Relaxed structures from a DFT study of As on Ti's site in Pb2ZrTiO6 (R3m)

They can include metastable forms and reference structures, such as a clean host or a free molecule. Learned potentials proposed many of the starting structures, and made any amorphous part.

A periodic cell (AsO36Pb12Ti5Zr6, charge +1), relaxed in r2SCAN:
60
Lattice="5.7339 -6.621 -4.7477 -2.867 8.2762 -4.7477 5.7339 6.621 4.7477" pbc="T T T"
O 4.157 2.404 -7.54
As 2.871 1.657 -6.346
O 4.218 0.885 -5.372
O 2.869 3.215 -5.377
O 5.724 -1.643 -5.313
O 1.433 5.781 -5.313
O 4.309 5.779 -5.31
O 7.174 5.826 -5.29
Pb 5.736 3.313 -4.787
Zr 5.731 0.008 -3.881
Zr 2.868 4.947 -3.887
Zr 8.605 4.991 -3.848
O 4.21 -0.865 -2.862
O 7.233 -0.862 -2.866
O 5.728 1.761 -2.863
O 1.355 4.076 -2.861
O 4.378 4.075 -2.859
O 2.865 6.687 -2.868
O 1.507 9.04 -2.854
O 4.225 9.043 -2.856
O 7.095 4.102 -2.844
O 8.603 6.794 -2.792
O 7.313 9.021 -2.79
Pb 5.739 -3.257 -2.451
Pb 5.69 6.587 -2.452
Pb 2.884 1.669 -2.449
Pb 8.607 1.678 -2.432
Pb 0.055 6.602 -2.444
Ti 2.87 -1.651 -1.498
Ti 8.607 -1.656 -1.493
Ti 0.005 3.308 -1.498
Ti 5.738 3.296 -1.487
Ti 2.871 8.3 -1.488
O 5.742 4.976 -0.572
O 1.427 7.461 -0.56
O 4.308 7.455 -0.568
O 7.254 7.501 -0.627
O 2.836 0.002 -0.546
O 8.62 -0.002 -0.549
O 1.412 2.464 -0.535
O 4.298 2.476 -0.527
O 7.171 2.471 -0.529
O 10.058 2.452 -0.54
O 2.868 9.948 -0.535
O 4.29 12.443 -0.544
Pb 8.603 4.977 -0.054
Pb 5.738 0.009 -0.033
Pb 2.871 4.973 -0.039
Pb 5.739 9.93 -0.043
Zr 2.857 1.65 0.893
Zr 8.622 1.644 0.894
Zr 5.744 6.627 0.853
O 2.86 3.412 1.884
O 8.602 3.397 1.891
O 7.246 5.74 1.88
O 4.242 5.757 1.88
O 5.737 8.373 1.88
O 4.37 10.716 1.902
Pb 5.752 3.341 2.317
Pb 5.744 6.637 4.587

A periodic cell (AsO36Pb12Ti5Zr6, charge -1), relaxed in r2SCAN:
60
Lattice="5.7339 -6.621 -4.7477 -2.867 8.2762 -4.7477 5.7339 6.621 4.7477" pbc="T T T"
O 4.123 2.65 -7.825
O 3.027 0.057 -7.534
Pb 2.858 4.794 -7.191
As 2.906 1.378 -6.259
O 4.374 0.708 -5.305
O 4.374 5.735 -5.257
O 7.209 5.907 -5.271
O 5.676 -1.724 -5.225
O 2.479 3.649 -5.241
O 1.432 6.123 -5.147
Pb 2.892 -1.676 -4.78
Pb 5.827 3.312 -4.791
Pb 0.127 3.383 -4.847
Zr 5.743 -0.035 -3.858
Zr 8.651 4.93 -3.886
Zr 2.9 5.003 -3.835
O 6.994 8.766 -3.004
O 7.235 -0.969 -2.859
O 0.23 1.757 -2.899
O 5.938 1.76 -2.917
O 6.995 4.257 -2.878
O 4.162 -0.76 -2.822
O 4.296 3.958 -2.819
O 1.236 4.318 -2.831
O 2.993 6.798 -2.83
O 1.397 8.924 -2.844
O 4.098 9.241 -2.822
O 3.083 -3.271 -2.75
Pb 8.575 1.648 -2.469
Pb 2.851 1.673 -2.471
Pb 0.156 6.645 -2.502
Pb 5.758 6.642 -2.528
Ti 2.89 -1.616 -1.474
Ti 8.578 -1.637 -1.492
Ti 0.015 3.338 -1.494
Ti 5.726 3.336 -1.505
Ti 2.9 8.292 -1.495
O 8.429 0.026 -0.6
O 2.694 0.067 -0.634
O 4.429 2.307 -0.596
O 7.262 2.614 -0.594
O 1.589 2.65 -0.649
O 7.257 7.06 -0.582
O 1.503 7.324 -0.561
O 10.182 2.32 -0.514
O 5.56 4.89 -0.497
O 4.37 7.566 -0.546
O 2.653 9.914 -0.487
O 4.36 12.314 -0.522
Pb 5.69 -0.005 -0.075
Pb 2.84 4.987 -0.061
Zr 2.903 1.692 0.833
Zr 8.543 1.681 0.875
Zr 5.729 6.625 0.868
O 3.026 3.429 1.881
O 7.166 5.558 1.868
O 4.196 5.858 1.924
O 4.273 10.585 1.98
Pb 5.709 3.439 2.293
Pb 5.677 6.716 4.658

A periodic cell (AsO36Pb12Ti5Zr6, atomic moments summing to 0.9 μB), relaxed in r2SCAN:
60
Lattice="5.7339 -6.621 -4.7477 -2.867 8.2762 -4.7477 5.7339 6.621 4.7477" pbc="T T T"
O 3.006 0.1 -7.574
O 4.119 2.574 -7.645
As 2.89 1.591 -6.312
O 5.642 -1.669 -5.282
O 4.367 0.936 -5.312
O 2.661 3.359 -5.292
O 4.361 5.711 -5.289
O 1.474 5.932 -5.274
O 7.219 5.913 -5.292
Pb 0.081 3.34 -4.805
Pb 5.796 3.294 -4.806
Zr 5.722 -0.006 -3.876
Zr 2.902 4.956 -3.865
Zr 8.634 4.962 -3.869
O 7.196 -0.964 -2.866
O 0.192 1.755 -2.867
O 5.919 1.763 -2.88
O 1.275 4.241 -2.859
O 7.02 4.236 -2.858
O 2.968 6.722 -2.856
O 1.418 8.923 -2.852
O 7.134 8.878 -2.899
O 3.035 -3.226 -2.838
O 4.141 -0.744 -2.849
O 4.318 3.96 -2.833
O 4.125 9.18 -2.849
Pb 2.85 1.66 -2.457
Pb 8.554 1.662 -2.455
Pb 0.123 6.622 -2.462
Pb 5.775 6.598 -2.466
Pb 5.707 -3.342 -2.438
Ti 2.874 -1.645 -1.494
Ti 8.588 -1.649 -1.492
Ti -0.006 3.315 -1.492
Ti 5.725 3.316 -1.496
Ti 2.892 8.298 -1.496
O 2.729 0.012 -0.572
O 8.473 0.007 -0.566
O 1.512 2.599 -0.568
O 7.245 2.597 -0.561
O 1.501 7.346 -0.555
O 7.258 7.266 -0.569
O 4.353 7.552 -0.55
O 10.145 2.343 -0.527
O 4.391 2.353 -0.547
O 5.622 4.948 -0.545
O 2.705 9.925 -0.52
O 4.362 12.309 -0.547
Pb 8.579 4.987 -0.063
Pb 5.715 -0.012 -0.048
Pb 2.835 4.984 -0.049
Zr 2.876 1.671 0.87
Zr 8.568 1.668 0.873
Zr 5.725 6.635 0.866
O 2.996 3.418 1.885
O 7.165 5.595 1.878
O 4.177 5.85 1.897
O 4.304 10.578 1.924
Pb 5.719 3.4 2.299
Pb 5.695 6.672 4.638

A periodic cell (AsO36Pb12Ti5Zr6, charge -1), relaxed in r2SCAN:
60
Lattice="5.7339 -6.621 -4.7477 -2.867 8.2762 -4.7477 5.7339 6.621 4.7477" pbc="T T T"
O 4.091 2.55 -7.827
As 2.825 1.541 -6.464
O 4.436 0.567 -5.321
O 2.448 3.643 -5.297
O 7.21 5.841 -5.308
O 5.777 -1.777 -5.19
O 4.38 5.742 -5.245
O 1.458 6.114 -5.191
Pb 2.933 -1.481 -4.878
Pb 0.127 3.38 -4.862
Pb 5.836 3.345 -4.801
Zr 5.754 -0.001 -3.869
Zr 8.654 4.938 -3.912
Zr 2.887 4.988 -3.855
O 0.203 1.742 -2.891
O 5.949 1.768 -2.906
O 6.989 4.249 -2.89
O 1.238 4.273 -2.854
O 8.671 6.711 -2.879
O 7.094 8.807 -2.93
O 1.398 8.921 -2.867
O 7.28 -0.948 -2.843
O 4.201 -0.811 -2.832
O 4.287 3.943 -2.829
O 2.964 6.77 -2.834
O 4.138 9.194 -2.825
O 3.105 -3.301 -2.723
Pb 2.837 1.678 -2.486
Pb 8.566 1.669 -2.452
Pb 5.748 6.587 -2.52
Pb 0.123 6.657 -2.461
Pb 5.634 -3.314 -2.448
Ti 2.873 -1.621 -1.503
Ti 8.571 -1.638 -1.496
Ti 0.01 3.332 -1.499
Ti 5.722 3.312 -1.502
Ti 2.904 8.285 -1.504
O 2.706 0.055 -0.653
O 1.593 2.593 -0.669
O 8.536 0.007 -0.565
O 4.416 2.299 -0.585
O 7.267 2.573 -0.586
O 7.158 7.102 -0.639
O 1.513 7.321 -0.566
O 10.193 2.311 -0.499
O 5.56 4.877 -0.521
O 4.331 7.531 -0.537
O 2.659 9.896 -0.488
O 4.361 12.321 -0.537
Pb 5.67 -0.012 -0.054
Pb 2.816 4.973 -0.069
Zr 2.86 1.673 0.829
Zr 5.727 6.63 0.838
Zr 8.552 1.695 0.874
O 7.201 5.58 1.838
O 2.999 3.396 1.875
O 4.245 5.78 1.926
O 4.264 10.615 2.012
Pb 5.653 3.47 2.25
Pb 5.664 6.697 4.533

A periodic cell (AsO78Pb26Ti12Zr13, charge +1), relaxed in r2SCAN:
130
Lattice="11.4679 -3.3105 4.7477 8.6009 1.6552 -9.4954 2.867 8.2762 9.4954" pbc="T T T"
O 9.887 2.398 -7.564
As 8.601 1.655 -6.361
O 7.254 0.878 -5.395
O 9.95 0.879 -5.399
O 8.603 3.21 -5.396
O 12.887 0.83 -5.333
O 15.783 0.815 -5.292
Pb 11.461 3.308 -4.796
Zr 11.464 0.011 -3.885
Zr 17.223 -0.01 -3.858
Zr 8.6 4.959 -3.881
O 12.969 -0.864 -2.889
O 15.692 -0.879 -2.881
O 17.221 1.736 -2.871
O 5.734 1.756 -2.882
O 11.46 1.76 -2.882
O 7.082 4.079 -2.884
O 10.118 4.084 -2.881
O 12.813 4.103 -2.863
O 18.778 -0.912 -2.81
Pb 8.604 1.66 -2.465
Pb 14.326 1.667 -2.437
Pb 11.469 6.615 -2.436
Ti 14.338 -1.652 -1.503
Ti 5.727 3.301 -1.5
Ti 11.464 3.324 -1.496
Ti 17.199 3.312 -1.501
O 2.833 -0.001 -0.56
O 8.602 0.007 -0.576
O 14.328 0.001 -0.58
O 4.28 2.467 -0.552
O 7.157 2.479 -0.57
O 10.028 2.493 -0.572
O 12.894 2.484 -0.574
O 15.767 2.48 -0.572
O 18.644 2.463 -0.582
O 11.461 4.99 -0.55
O 17.213 4.963 -0.57
O 10.053 7.478 -0.564
O 12.885 7.486 -0.562
Pb 5.741 0.003 -0.033
Pb 11.466 0.005 -0.035
Pb 17.217 0.001 -0.049
Pb 8.607 4.963 -0.038
Pb 14.333 4.964 -0.034
Zr 2.854 1.639 0.889
Zr 8.6 1.658 0.875
Zr 14.335 1.654 0.878
Zr 11.468 6.649 0.884
Zr 17.215 6.616 0.875
O 11.462 -1.571 1.882
O 4.367 0.765 1.881
O 7.075 0.776 1.878
O 10.11 0.763 1.88
O 12.819 0.765 1.881
O 15.847 0.771 1.88
O 2.852 3.389 1.874
O 8.605 3.422 1.869
O 14.326 3.42 1.866
O 20.083 3.38 1.871
O 18.737 5.741 1.876
O 7.254 5.76 1.873
O 9.953 5.773 1.872
O 12.98 5.768 1.869
O 15.678 5.758 1.868
O 11.466 8.445 1.936
Pb 8.607 -1.648 2.314
Pb 14.343 -1.647 2.312
Pb 5.736 3.313 2.314
Pb 11.47 3.311 2.308
Pb 17.209 3.299 2.311
Pb 8.558 8.247 2.29
Pb 14.389 8.251 2.29
Ti 11.469 0.001 3.242
Ti 8.602 4.966 3.242
Ti 14.334 4.965 3.242
Ti 20.071 4.97 3.247
Ti 5.75 -0.002 3.253
O 10.05 -0.865 4.189
O 12.879 -0.865 4.192
O 11.467 1.649 4.174
O 5.739 1.651 4.18
O 17.2 1.654 4.168
O 4.3 4.133 4.173
O 10.034 4.142 4.169
O 12.899 4.139 4.168
O 15.77 4.147 4.17
O 18.643 4.133 4.171
O 7.164 4.152 4.175
O 8.613 6.643 4.162
O 14.319 6.64 4.161
O 20.106 6.616 4.191
Pb 14.33 1.646 4.712
Pb 8.601 1.656 4.717
Pb 5.741 6.621 4.715
Pb 11.471 6.642 4.694
Pb 17.199 6.627 4.71
Zr 5.735 3.314 5.63
Zr 11.468 3.321 5.621
Zr 17.192 3.307 5.617
Zr 8.609 8.283 5.612
O 7.256 2.42 6.619
O 9.953 2.427 6.62
O 12.979 2.42 6.618
O 15.676 2.418 6.614
O 5.737 5.075 6.627
O 11.469 5.069 6.622
O 17.203 5.069 6.614
O 4.393 7.409 6.62
O 7.103 7.425 6.618
O 10.125 7.41 6.606
O 12.812 7.413 6.606
Pb 11.47 0.054 7.038
Pb 14.329 4.974 7.047
Pb 8.614 4.976 7.061
Ti 14.337 1.654 7.99
Ti 5.736 6.621 7.994
Ti 11.47 6.63 7.986
O 12.893 0.803 8.909
O 14.326 3.305 8.917
O 7.169 5.804 8.925
O 10.029 5.803 8.915
O 12.91 5.802 8.912
O 15.773 5.79 8.912
O 18.656 5.803 8.908
Pb 11.478 3.306 9.459
Zr 14.339 4.966 10.355
O 12.828 4.08 11.37
O 8.608 6.714 11.381
Pb 14.344 4.98 14.071

A periodic cell (AsO78Pb26Ti12Zr13, charge -1), relaxed in r2SCAN:
130
Lattice="11.4679 -3.3105 4.7477 8.6009 1.6552 -9.4954 2.867 8.2762 9.4954" pbc="T T T"
As 8.633 1.319 -6.22
O 10.049 0.591 -5.279
O 12.943 0.701 -5.307
O 8.194 3.633 -5.227
Pb 11.513 3.308 -4.754
Zr 17.128 0.041 -3.892
Zr 11.484 -0.045 -3.836
Zr 8.625 4.997 -3.814
O 18.451 -1.155 -3.05
O 15.558 -0.754 -2.89
O 11.568 1.732 -2.88
O 5.966 1.77 -2.946
O 12.723 4.183 -2.91
O 12.909 -1.045 -2.825
O 17.361 1.721 -2.774
O 10.042 3.964 -2.821
O 6.975 4.328 -2.807
Pb 8.593 1.611 -2.428
Pb 14.359 1.713 -2.436
Pb 11.49 6.686 -2.436
Ti 14.339 -1.644 -1.495
Ti 5.761 3.33 -1.514
Ti 11.453 3.299 -1.486
Ti 17.235 3.325 -1.475
O 2.774 0.022 -0.616
O 8.498 -0.006 -0.58
O 4.427 2.327 -0.618
O 15.8 2.412 -0.561
O 7.279 2.584 -0.604
O 12.967 2.575 -0.599
O 16.958 5.032 -0.62
O 14.209 -0.026 -0.538
O 10.116 2.366 -0.542
O 11.367 4.953 -0.542
O 12.96 7.351 -0.548
O 10.072 7.577 -0.504
O 18.619 2.837 -0.377
Pb 5.73 -0.042 -0.064
Pb 17.321 0.038 -0.089
Pb 14.369 4.944 -0.06
Pb 11.482 0.021 -0.04
Pb 8.585 4.918 -0.018
Zr 2.936 1.673 0.82
Zr 8.593 1.627 0.89
Zr 14.365 1.646 0.876
Zr 11.469 6.565 0.875
O 1.244 1.088 1.636
O 12.713 0.956 1.833
O 18.64 5.585 1.826
O 11.659 -1.539 1.859
O 4.314 0.619 1.856
O 10.045 0.643 1.887
O 15.758 0.667 1.941
O 6.993 0.896 1.871
O 3.042 3.421 1.86
O 8.74 3.385 1.861
O 14.452 3.412 1.86
O 20.284 3.495 1.899
O 7.192 5.603 1.885
O 12.933 5.647 1.911
O 9.906 5.823 1.915
O 15.618 5.856 1.877
O 11.653 8.315 1.932
Pb 8.543 8.305 2.227
Pb 8.576 -1.687 2.298
Pb 14.35 -1.612 2.262
Pb 5.725 3.338 2.299
Pb 11.476 3.277 2.311
Pb 17.239 3.298 2.276
Pb 14.434 8.127 2.303
Ti 5.7 0.006 3.235
Ti 11.479 -0.001 3.241
Ti 14.338 4.916 3.258
Ti 8.612 4.956 3.264
Ti 20.075 4.961 3.254
O 13.049 -0.646 4.077
O 19.819 6.647 4.113
O 10.129 8.714 4.146
O 10.135 -0.968 4.187
O 7.216 -0.666 4.163
O 5.516 1.639 4.173
O 11.364 1.641 4.19
O 17.093 1.601 4.246
O 7.23 3.949 4.166
O 12.943 4.022 4.192
O 18.682 4.023 4.164
O 4.363 4.238 4.177
O 10.065 4.169 4.207
O 15.817 4.162 4.178
O 8.439 6.526 4.242
O 14.329 6.535 4.218
Pb 11.412 -3.252 4.71
Pb 8.586 1.701 4.71
Pb 14.339 1.671 4.706
Pb 11.492 6.534 4.726
Pb 5.721 6.641 4.697
Pb 17.183 6.577 4.691
Zr 5.73 3.327 5.615
Zr 17.205 3.287 5.623
Zr 8.605 8.254 5.615
Zr 11.466 3.265 5.661
O 7.141 2.261 6.583
O 12.959 2.347 6.64
O 9.84 2.562 6.645
O 5.875 5.045 6.641
O 17.336 5.048 6.607
O 4.308 7.244 6.617
O 10.059 7.275 6.636
O 7.016 7.511 6.609
O 15.639 2.565 6.658
O 11.566 5.009 6.676
O 12.781 7.416 6.659
Pb 8.597 4.997 7.035
Pb 11.507 -0.245 7.066
Pb 14.36 4.939 7.061
Ti 14.319 1.653 8.004
Ti 5.726 6.645 8.007
Ti 11.488 6.595 8.001
O 10.083 5.699 8.939
O 15.858 5.656 8.939
O 18.733 5.863 8.881
O 7.219 5.951 8.946
O 12.981 0.737 8.961
O 14.227 3.3 8.96
O 12.955 5.88 8.963
Pb 11.474 3.28 9.438
Zr 8.609 4.947 10.347
Zr 14.331 4.972 10.384
O 12.763 4.268 11.434
O 8.725 6.691 11.385

A periodic cell (AsO78Pb26Ti12Zr13, atomic moments summing to 0.9 μB), relaxed in r2SCAN:
130
Lattice="11.4679 -3.3105 4.7477 8.6009 1.6552 -9.4954 2.867 8.2762 9.4954" pbc="T T T"
O 9.963 2.49 -7.683
As 8.634 1.529 -6.244
O 7.266 0.735 -5.315
O 12.928 0.778 -5.326
O 10.037 0.852 -5.3
O 8.529 3.336 -5.271
Pb 11.489 3.302 -4.769
Zr 11.491 -0.017 -3.859
Zr 17.178 0.019 -3.886
Zr 8.637 4.954 -3.849
O 18.632 -0.99 -2.959
O 12.953 -0.962 -2.868
O 15.638 -0.811 -2.879
O 11.565 1.745 -2.872
O 5.867 1.755 -2.887
O 17.307 1.754 -2.864
O 12.799 4.142 -2.877
O 7.055 4.184 -2.858
O 10.117 4.025 -2.849
Pb 8.62 1.624 -2.435
Pb 14.348 1.677 -2.428
Pb 11.502 6.642 -2.423
Ti 14.36 -1.655 -1.496
Ti 5.764 3.305 -1.499
Ti 11.484 3.308 -1.486
Ti 17.231 3.301 -1.497
O 2.851 0.006 -0.594
O 8.563 -0.006 -0.575
O 14.276 -0.004 -0.571
O 4.365 2.419 -0.585
O 10.098 2.424 -0.558
O 15.819 2.426 -0.572
O 7.232 2.534 -0.571
O 12.964 2.544 -0.573
O 18.688 2.555 -0.551
O 11.433 4.971 -0.557
O 17.142 4.967 -0.579
O 12.959 7.402 -0.546
O 10.095 7.525 -0.55
Pb 5.766 -0.028 -0.042
Pb 11.504 0 -0.031
Pb 17.274 0.001 -0.035
Pb 8.612 4.943 -0.026
Pb 14.359 4.951 -0.034
Zr 8.621 1.642 0.884
Zr 14.37 1.647 0.882
Zr 2.918 1.661 0.865
Zr 11.488 6.604 0.883
Zr 17.228 6.604 0.872
O 11.586 -1.558 1.864
O 4.388 0.705 1.863
O 10.111 0.707 1.875
O 15.844 0.709 1.878
O 7.069 0.826 1.877
O 12.803 0.85 1.872
O 2.962 3.408 1.878
O 8.691 3.397 1.879
O 14.435 3.41 1.875
O 20.183 3.415 1.881
O 7.235 5.67 1.879
O 12.966 5.67 1.881
O 18.697 5.655 1.864
O 9.934 5.791 1.875
O 15.655 5.822 1.874
O 11.57 8.347 1.949
Pb 8.611 -1.674 2.301
Pb 14.339 -1.647 2.303
Pb 5.761 3.325 2.316
Pb 11.492 3.301 2.313
Pb 17.242 3.291 2.308
Pb 14.416 8.242 2.292
Pb 8.583 8.293 2.286
Ti 5.746 0.01 3.24
Ti 11.483 -0.002 3.247
Ti 8.627 4.967 3.252
Ti 14.354 4.955 3.25
Ti 20.091 4.963 3.253
O 10.087 -0.905 4.16
O 7.207 -0.772 4.161
O 12.963 -0.777 4.162
O 11.426 1.648 4.182
O 17.159 1.649 4.184
O 5.683 1.654 4.176
O 7.225 4.073 4.182
O 12.955 4.074 4.182
O 18.69 4.07 4.177
O 4.359 4.193 4.175
O 10.085 4.181 4.181
O 15.824 4.192 4.176
O 8.57 6.62 4.173
O 14.298 6.62 4.173
O 19.977 6.624 4.151
Pb 11.474 -3.271 4.715
Pb 8.618 1.675 4.717
Pb 14.346 1.66 4.72
Pb 5.744 6.61 4.717
Pb 11.482 6.583 4.719
Pb 17.21 6.606 4.706
Zr 5.751 3.31 5.631
Zr 11.488 3.29 5.639
Zr 17.222 3.301 5.625
Zr 8.619 8.264 5.631
O 7.228 2.355 6.62
O 12.981 2.376 6.631
O 9.917 2.507 6.626
O 15.669 2.496 6.626
O 5.827 5.061 6.628
O 11.556 5.052 6.628
O 17.308 5.06 6.619
O 4.369 7.319 6.623
O 10.1 7.325 6.625
O 12.799 7.446 6.626
O 7.072 7.457 6.611
Pb 11.49 -0.103 7.098
Pb 8.624 4.957 7.058
Pb 14.365 4.952 7.059
Ti 14.351 1.648 7.999
Ti 5.755 6.623 8.006
Ti 11.496 6.607 7.998
O 12.958 0.771 8.935
O 14.297 3.305 8.931
O 10.086 5.735 8.925
O 15.835 5.72 8.924
O 12.961 5.843 8.927
O 7.227 5.854 8.922
O 18.714 5.856 8.908
Pb 11.492 3.279 9.464
Zr 14.356 4.96 10.375
O 12.797 4.161 11.375
O 8.684 6.705 11.37

A periodic cell (AsO36Pb12Ti5Zr6, charge -1), relaxed in r2SCAN:
60
Lattice="5.7339 -6.621 -4.7477 -2.867 8.2762 -4.7477 5.7339 6.621 4.7477" pbc="T T T"
O 4.303 2.263 -7.876
As 2.71 1.58 -6.414
O 4.395 0.404 -5.251
O 2.474 3.581 -5.257
O 7.163 5.743 -5.298
O 4.336 5.8 -5.241
O 1.457 6.03 -5.192
O 5.875 -1.82 -5.131
Pb 3.084 -1.558 -4.839
Pb 0.144 3.274 -4.836
Pb 5.818 3.363 -4.778
Zr 8.666 4.956 -3.89
Zr 5.81 0.008 -3.838
Zr 2.852 4.978 -3.833
O 7.021 4.127 -2.922
O 1.515 9.039 -2.882
O 7.253 9.001 -2.919
O 4.339 -0.969 -2.819
O 7.377 -0.892 -2.845
O 5.749 1.757 -2.844
O 4.341 4.056 -2.84
O 1.282 4.151 -2.812
O 8.407 6.671 -2.802
O 2.886 6.766 -2.815
O 3.034 -3.291 -2.713
O 4.258 9.084 -2.739
Pb 2.948 1.678 -2.471
Pb 5.724 6.517 -2.518
Pb 5.565 -3.281 -2.419
Pb 8.775 1.707 -2.433
Pb 0.008 6.763 -2.428
Ti 2.861 -1.634 -1.498
Ti 8.569 -1.641 -1.472
Ti 0.058 3.34 -1.48
Ti 5.783 3.307 -1.501
Ti 2.918 8.266 -1.483
O 2.988 0.081 -0.686
O 1.513 2.423 -0.649
O 4.368 2.483 -0.568
O 5.724 4.977 -0.59
O 1.415 7.434 -0.567
O 6.992 7.488 -0.65
O 8.661 -0.009 -0.524
O 10.112 2.385 -0.517
O 7.222 2.519 -0.547
O 4.206 7.41 -0.451
O 2.765 9.935 -0.509
O 4.317 12.494 -0.485
Pb 5.592 -0.073 -0.065
Pb 2.9 5.011 -0.036
Zr 2.876 1.683 0.824
Zr 8.529 1.671 0.884
Zr 5.782 6.592 0.864
O 2.967 3.384 1.905
O 4.329 5.689 1.934
O 7.345 5.752 1.851
O 5.725 8.361 1.857
O 4.278 10.717 2.068
Pb 5.553 3.33 2.305
Pb 5.687 6.712 4.571

A periodic cell (AsO78Pb26Ti12Zr13, charge -1), relaxed in r2SCAN:
130
Lattice="11.4679 -3.3105 4.7477 8.6009 1.6552 -9.4954 2.867 8.2762 9.4954" pbc="T T T"
O 10.074 2.223 -7.877
As 8.359 1.534 -6.42
O 6.924 0.84 -5.459
O 10.113 0.32 -5.279
O 12.902 0.811 -5.294
O 15.769 0.862 -5.26
O 8.214 3.612 -5.276
Pb 11.489 3.342 -4.746
Zr 17.151 -0.014 -3.878
Zr 11.48 -0.023 -3.835
Zr 8.595 4.979 -3.823
O 13.077 -0.867 -2.856
O 18.733 -0.921 -2.939
O 11.436 1.745 -2.858
O 5.76 1.763 -2.927
O 12.786 4.05 -2.915
O 15.748 -0.939 -2.788
O 17.304 1.704 -2.792
O 10.106 4.09 -2.834
O 7.014 4.185 -2.823
Pb 8.556 1.596 -2.421
Pb 14.309 1.703 -2.432
Pb 11.45 6.659 -2.417
Ti 14.303 -1.641 -1.491
Ti 5.733 3.309 -1.508
Ti 11.446 3.29 -1.485
Ti 17.178 3.349 -1.487
O 2.906 0.031 -0.68
O 8.616 0.003 -0.587
O 4.335 2.423 -0.592
O 7.199 2.44 -0.618
O 12.912 2.473 -0.606
O 11.526 4.966 -0.554
O 17.085 5.041 -0.617
O 14.306 -0.027 -0.524
O 10.048 2.485 -0.534
O 15.752 2.502 -0.547
O 18.632 2.75 -0.493
O 9.991 7.405 -0.547
O 12.84 7.542 -0.537
Pb 17.299 0.004 -0.078
Pb 5.718 -0.029 -0.032
Pb 11.453 -0.016 -0.015
Pb 8.538 4.915 -0.022
Pb 14.329 4.934 -0.014
Zr 2.904 1.691 0.841
Zr 8.585 1.624 0.887
Zr 14.346 1.623 0.888
Zr 11.44 6.57 0.884
Zr 17.163 6.622 0.895
O 14.218 3.409 1.829
O 18.726 5.77 1.843
O 11.484 -1.561 1.871
O 4.378 0.722 1.861
O 7.065 0.777 1.887
O 10.094 0.758 1.9
O 12.768 0.816 1.866
O 2.846 3.384 1.914
O 8.514 3.39 1.859
O 20.066 3.471 1.895
O 15.712 5.65 1.907
O 9.946 5.664 1.878
O 7.241 5.759 1.889
O 11.277 8.326 1.897
O 15.802 0.811 1.989
O 12.995 5.836 1.961
Pb 8.388 8.176 2.244
Pb 8.557 -1.721 2.312
Pb 14.342 -1.651 2.283
Pb 11.521 3.239 2.314
Pb 5.724 3.297 2.322
Pb 17.206 3.268 2.299
Pb 14.212 8.409 2.283
Ti 5.703 -0.017 3.258
Ti 11.443 -0.021 3.257
Ti 8.614 4.932 3.253
Ti 20.05 4.944 3.262
Ti 14.348 4.954 3.266
O 12.92 -0.837 4.137
O 15.729 3.929 4.132
O 10.046 -0.871 4.19
O 5.662 1.649 4.163
O 11.46 1.63 4.196
O 4.269 4.109 4.196
O 7.149 4.089 4.181
O 9.994 4.054 4.173
O 12.878 4.101 4.186
O 18.587 4.13 4.165
O 8.594 6.565 4.184
O 20.02 6.625 4.174
O 17.261 1.578 4.261
O 14.556 6.403 4.371
Pb 8.589 1.659 4.714
Pb 14.269 1.689 4.721
Pb 17.128 6.583 4.698
Pb 5.719 6.659 4.701
Pb 11.541 6.661 4.68
Zr 5.719 3.329 5.621
Zr 11.439 3.317 5.636
Zr 17.146 3.259 5.617
Zr 8.584 8.259 5.595
O 7.188 2.33 6.592
O 12.954 2.432 6.644
O 15.652 2.405 6.646
O 9.877 2.474 6.61
O 17.142 5.035 6.589
O 7.117 7.327 6.616
O 4.398 7.397 6.59
O 10.189 7.49 6.572
O 5.714 5.029 6.682
O 11.401 5.042 6.668
O 12.902 7.265 6.702
Pb 14.32 4.99 7.044
Pb 11.338 -0.002 7.112
Pb 8.595 5 7.058
Ti 14.297 1.643 8.015
Ti 5.733 6.621 7.997
Ti 11.467 6.593 7.998
O 14.319 3.294 8.949
O 18.5 5.639 8.947
O 9.965 5.838 8.9
O 15.693 5.803 8.895
O 12.893 0.837 8.981
O 7.13 5.837 8.985
O 12.829 5.761 8.992
Pb 11.433 3.278 9.46
Zr 14.308 4.95 10.364
O 12.843 4.09 11.439
O 8.662 6.701 11.412
Pb 14.403 4.971 14.067

A periodic cell (AsO36Pb12Ti5Zr6, charge +1), relaxed in HSE06:
60
Lattice="5.7339 -6.621 -4.7477 -2.867 8.2762 -4.7477 5.7339 6.621 4.7477" pbc="T T T"
O 4.157 2.404 -7.567
As 2.869 1.657 -6.351
O 4.21 0.885 -5.398
O 2.866 3.21 -5.404
O 5.725 -1.65 -5.327
O 1.427 5.783 -5.328
O 4.312 5.776 -5.324
O 7.17 5.828 -5.299
Pb 2.869 -1.638 -4.76
Pb 0.009 3.305 -4.756
Pb 5.733 3.307 -4.752
Zr 5.739 0.004 -3.866
Zr 2.868 4.959 -3.871
Zr 8.606 4.988 -3.836
O 4.212 -0.865 -2.878
O 7.232 -0.866 -2.874
O 5.726 1.756 -2.874
O 1.355 4.076 -2.877
O 4.374 4.074 -2.875
O 7.095 4.103 -2.861
O 2.864 6.686 -2.877
O 1.503 9.045 -2.866
O 4.226 9.047 -2.868
O 8.602 6.792 -2.815
O 7.31 9.021 -2.816
Pb 5.742 -3.261 -2.432
Pb 2.889 1.674 -2.432
Pb 8.609 1.68 -2.405
Pb 0.054 6.616 -2.423
Pb 5.695 6.595 -2.432
Ti 8.609 -1.657 -1.468
Ti 2.872 -1.648 -1.481
Ti 0.007 3.31 -1.483
Ti 5.738 3.298 -1.472
Ti 2.87 8.304 -1.469
O 7.257 7.501 -0.651
O 2.837 -0.006 -0.557
O 8.62 -0.01 -0.557
O 10.061 2.455 -0.555
O 5.739 4.969 -0.587
O 1.431 7.462 -0.572
O 4.3 7.46 -0.579
O 4.295 12.447 -0.556
O 1.407 2.469 -0.549
O 4.302 2.478 -0.545
O 7.164 2.477 -0.546
O 2.868 9.939 -0.548
Pb 5.74 0.013 0.01
Pb 2.875 4.968 0.006
Zr 8.62 1.648 0.905
Zr 2.86 1.651 0.901
Zr 5.738 6.624 0.869
O 2.86 3.402 1.879
O 8.602 3.391 1.882
O 7.242 5.738 1.866
O 4.24 5.751 1.87
O 5.735 8.37 1.867
O 4.368 10.717 1.888
Pb 5.76 3.345 2.339
Pb 5.747 6.639 4.63
